Relaxed structures: CrP

In CrP, a fraction x of the P atoms was replaced by C. Every composition used one cell of 16 atoms with 8 of these sites, and the atoms and the lattice relaxed.

CrP (C2/c), relaxed in r2SCAN (VASP):
{"group": "C2/c", "cell": {"a": 3.007, "b": 7.953, "c": 3.909, "beta": 90.02}, "sites": [["Cr", "4e", 0, 0.1268, 0.75], ["P", "4e", 0, 0.4089, 0.75]]}

CrP (started in C2/c), relaxed in PBEsol (VASP):
{"group": "Cmcm", "cell": {"a": 2.969, "b": 7.954, "c": 3.887}, "sites": [["Cr", "4c", 0, 0.1273, 0.25], ["P", "4c", 0, 0.408, 0.25]]}

Cr4CP3 (C2), relaxed in PBEsol (VASP):
{"group": "C2", "cell": {"a": 8.111, "b": 7.809, "c": 5.795, "beta": 110.87}, "sites": [["C", "4c", 0.2469, 0.771, 0.3172], ["Cr", "2a", 0, 0.7444, 0], ["Cr", "2b", 0, 0.7444, 0.5], ["Cr", "4c", 0.0041, 0.2443, 0.7471], ["Cr", "4c", 0.2489, 0.5343, 0.3722], ["Cr", "4c", 0.2497, 0.9927, 0.1412], ["P", "2a", 0, 0.4655, 0], ["P", "2b", 0, 0.4633, 0.5], ["P", "4c", 0.0092, 0.9645, 0.2623], ["P", "4c", 0.2493, 0.2843, 0.1394]]}

Cr8C5P3 (C2), unstable to distortion according to a learned potential, relaxed in PBEsol (VASP):
{"group": "C2", "cell": {"a": 7.742, "b": 7.309, "c": 5.581, "beta": 110.22}, "sites": [["C", "2b", 0, 0.959, 0.5], ["C", "4c", 0.0001, 0.4647, 0.2493], ["C", "4c", 0.2421, 0.284, 0.8665], ["Cr", "2a", 0, 0.2615, 0], ["Cr", "2b", 0, 0.2304, 0.5], ["Cr", "4c", 0.0077, 0.7319, 0.2587], ["Cr", "4c", 0.2379, 0.4992, 0.6407], ["Cr", "4c", 0.2419, 0.5206, 0.1037], ["P", "2a", 0, 0.9619, 0], ["P", "4c", 0.2479, 0.7932, 0.6324]]}

Cr8C7P (C2), relaxed in PBEsol (VASP):
{"group": "C2", "cell": {"a": 7.421, "b": 7.165, "c": 5.355, "beta": 110.93}, "sites": [["C", "2a", 0, 0.9761, 0], ["C", "4c", 0.0034, 0.4692, 0.2473], ["C", "4c", 0.2443, 0.7848, 0.6236], ["C", "4c", 0.2492, 0.7763, 0.1217], ["Cr", "2a", 0, 0.251, 0], ["Cr", "2b", 0, 0.2617, 0.5], ["Cr", "4c", 0.0041, 0.7397, 0.227], ["Cr", "4c", 0.2398, 0.5069, 0.6302], ["Cr", "4c", 0.2465, 0.4984, 0.1106], ["P", "2b", 0, 0.9608, 0.5]]}

CrC (Cmcm), relaxed in r2SCAN (VASP):
{"group": "Cmcm", "cell": {"a": 2.635, "b": 7.106, "c": 3.461}, "sites": [["C", "4c", 0, 0.4005, 0.25], ["Cr", "4c", 0, 0.1203, 0.25]]}
